Relaxed structures: TaNbN2

One point defect at a time was put into TaNbN2: N vacancy; Ta vacancy (site 1 of 2); Ta vacancy (site 2 of 2). The perfect cell has 36 atoms. Its lattice was held, and the atoms relaxed.

TaNbN2 (P-62m), relaxed in r2SCAN:
{"group": "P-62m", "cell": {"a": 5.1, "c": 5.762}, "sites": [["N", "6i", 0, 0.6666, 0.2507], ["Nb", "1b", 0, 0, 0.5], ["Nb", "2c", "1/3", "2/3", 0], ["Ta", "1a", 0, 0, 0], ["Ta", "2d", "1/3", "2/3", 0.5]]}

TaNbN2 (P-62m), relaxed in PBEsol:
{"group": "P-62m", "cell": {"a": 5.073, "c": 5.73}, "sites": [["N", "6i", 0, 0.6667, 0.2505], ["Nb", "1b", 0, 0, 0.5], ["Nb", "2c", "1/3", "2/3", 0], ["Ta", "1a", 0, 0, 0], ["Ta", "2d", "1/3", "2/3", 0.5]]}

A neutral N vacancy in TaNbN2 (P-62m), 36-atom cell, relaxed in r2SCAN:
35
Lattice="-2.5498 4.4164 -5.762 5.0997 0 -5.762 -2.5498 -4.4164 -5.762" pbc="T T T"
Nb 0.013 0 -14.407
N 1.696 -2.945 -12.971
N -0.849 -1.474 -12.972
N -3.401 0 -12.98
N 1.703 0 -12.956
N -0.849 1.474 -12.972
N 1.696 2.945 -12.971
Nb -0.002 -2.942 -11.52
Ta -0.008 0 -11.524
Nb -0.002 2.942 -11.52
N 1.705 -2.949 -10.082
N -0.857 -1.469 -10.076
N 1.699 0 -10.075
N -0.857 1.469 -10.076
N 1.705 2.949 -10.082
Ta 0.004 -2.944 -8.644
Ta -2.541 -1.483 -8.627
Ta 2.553 -1.48 -8.644
Nb -0.004 0 -8.643
Ta -2.541 1.483 -8.627
Ta 2.553 1.48 -8.644
Ta 0.004 2.944 -8.644
N -0.846 -1.47 -7.204
N 1.7 0 -7.207
N -0.846 1.47 -7.204
Nb -0.004 -2.941 -5.769
Nb -2.548 -1.475 -5.759
Ta -0.003 0 -5.758
Ta 5.076 0 -5.786
Nb -2.548 1.475 -5.759
Nb -0.004 2.941 -5.769
N -0.85 -1.479 -4.317
N 1.701 0 -4.318
N -0.85 1.479 -4.317
Nb -0.001 0 -2.886

A neutral N vacancy in TaNbN2 (P-62m), 36-atom cell, relaxed in PBEsol:
35
Lattice="-2.5367 4.3938 -5.7297 5.0735 0 -5.7297 -2.5367 -4.3938 -5.7297" pbc="T T T"
Nb 0.013 0 -14.326
N 1.688 -2.93 -12.897
N -0.846 -1.466 -12.898
N -3.384 0 -12.901
N 1.693 0 -12.887
N -0.846 1.466 -12.898
N 1.688 2.93 -12.897
Nb -0.002 -2.927 -11.455
Ta -0.007 0 -11.46
Nb -0.002 2.927 -11.455
N 1.696 -2.932 -10.026
N -0.851 -1.461 -10.021
N 1.691 0 -10.02
N -0.851 1.461 -10.021
N 1.696 2.932 -10.026
Ta 0.004 -2.928 -8.595
Ta -2.53 -1.471 -8.581
Ta 2.54 -1.471 -8.595
Nb -0.003 0 -8.593
Ta -2.53 1.471 -8.581
Ta 2.54 1.471 -8.595
Ta 0.004 2.928 -8.595
N -0.842 -1.462 -7.163
N 1.691 0 -7.166
N -0.842 1.462 -7.163
Ta 5.056 0 -5.751
Nb -0.004 -2.927 -5.736
Nb -2.535 -1.467 -5.728
Ta -0.003 0 -5.726
Nb -2.535 1.467 -5.728
Nb -0.004 2.927 -5.736
N -0.847 -1.47 -4.294
N 1.692 0 -4.295
N -0.847 1.47 -4.294
Nb -0.001 0 -2.87

A neutral Ta vacancy (site 1 of 2) in TaNbN2 (P-62m), 36-atom cell, relaxed in r2SCAN:
{"group": "R3m", "cell": {"a": 8.833, "c": 17.286}, "sites": [["N", "9b", 0.2138, 0.4277, 0.7528], ["N", "9b", 0.2142, 0.4285, 0.5806], ["N", "9b", 0.2216, 0.4433, 0.2516], ["N", "9b", 0.2218, 0.4435, 0.4172], ["N", "9b", 0.222, 0.444, 0.0822], ["N", "9b", 0.222, 0.111, 0.2491], ["Nb", "3a", 0, 0, 0.1575], ["Nb", "3a", 0, 0, 0.5], ["Nb", "3a", 0, 0, 0.8418], ["Nb", "18c", 0.0052, 0.3348, 0.6667], ["Ta", "3a", 0, 0, 0.3313], ["Ta", "3a", 0, 0, 0.6686], ["Ta", "18c", 0.0002, 0.3347, 0.1667]]}

A neutral Ta vacancy (site 1 of 2) in TaNbN2 (P-62m), 36-atom cell, relaxed in PBEsol:
{"group": "R3m", "cell": {"a": 8.788, "c": 17.189}, "sites": [["N", "9b", 0.2138, 0.4277, 0.7527], ["N", "9b", 0.2143, 0.4286, 0.5807], ["N", "9b", 0.2215, 0.1108, 0.2489], ["N", "9b", 0.2217, 0.4434, 0.2516], ["N", "9b", 0.2218, 0.4437, 0.4173], ["N", "9b", 0.2222, 0.1111, 0.4157], ["Nb", "3a", 0, 0, 0.1576], ["Nb", "3a", 0, 0, 0.5001], ["Nb", "3a", 0, 0, 0.8416], ["Nb", "18c", 0.0053, 0.3354, 0.6667], ["Ta", "3a", 0, 0, 0.3314], ["Ta", "3a", 0, 0, 0.6686], ["Ta", "18c", 0.0003, 0.3348, 0.1667]]}

A neutral Ta vacancy (site 2 of 2) in TaNbN2 (P-62m), 36-atom cell, relaxed in r2SCAN:
{"group": "R3", "cell": {"a": 8.833, "c": 17.286}, "sites": [["N", "9b", 0.2141, 0.7859, 0.252], ["N", "9b", 0.2145, 0.429, 0.0814], ["N", "9b", 0.2215, 0.7782, 0.7522], ["N", "9b", 0.2217, 0.4434, 0.9167], ["N", "9b", 0.2218, 0.7782, 0.5815], ["N", "9b", 0.2218, 0.444, 0.4164], ["Nb", "3a", 0, 0, 0.3418], ["Nb", "3a", 0, 0, 0.6575], ["Nb", "3a", 0, 0, 0.9999], ["Nb", "9b", 0.0002, 0.6655, 0.6667], ["Nb", "9b", 0.0043, 0.3343, 0.1667], ["Ta", "3a", 0, 0, 0.1686], ["Ta", "3a", 0, 0, 0.8313], ["Ta", "9b", 0.0014, 0.3335, 0], ["Ta", "9b", 0.0054, 0.6714, 0.1667]]}

A neutral Ta vacancy (site 2 of 2) in TaNbN2 (P-62m), 36-atom cell, relaxed in PBEsol:
{"group": "R3", "cell": {"a": 8.788, "c": 17.189}, "sites": [["N", "9b", 0.214, 0.4282, 0.9188], ["N", "9b", 0.2145, 0.429, 0.7479], ["N", "9b", 0.2215, 0.7781, 0.4187], ["N", "9b", 0.2217, 0.7782, 0.5835], ["N", "9b", 0.222, 0.1108, 0.4161], ["N", "9b", 0.2221, 0.4442, 0.2485], ["Nb", "3a", 0, 0, 0.0083], ["Nb", "3a", 0, 0, 0.3243], ["Nb", "3a", 0, 0, 0.6667], ["Nb", "9b", 0.0003, 0.6655, 0.3334], ["Nb", "9b", 0.0043, 0.3349, 0.8334], ["Ta", "3a", 0, 0, 0.498], ["Ta", "3a", 0, 0, 0.8352], ["Ta", "9b", 0, 0.3347, 0.3334], ["Ta", "9b", 0.0056, 0.6707, 0.8334]]}
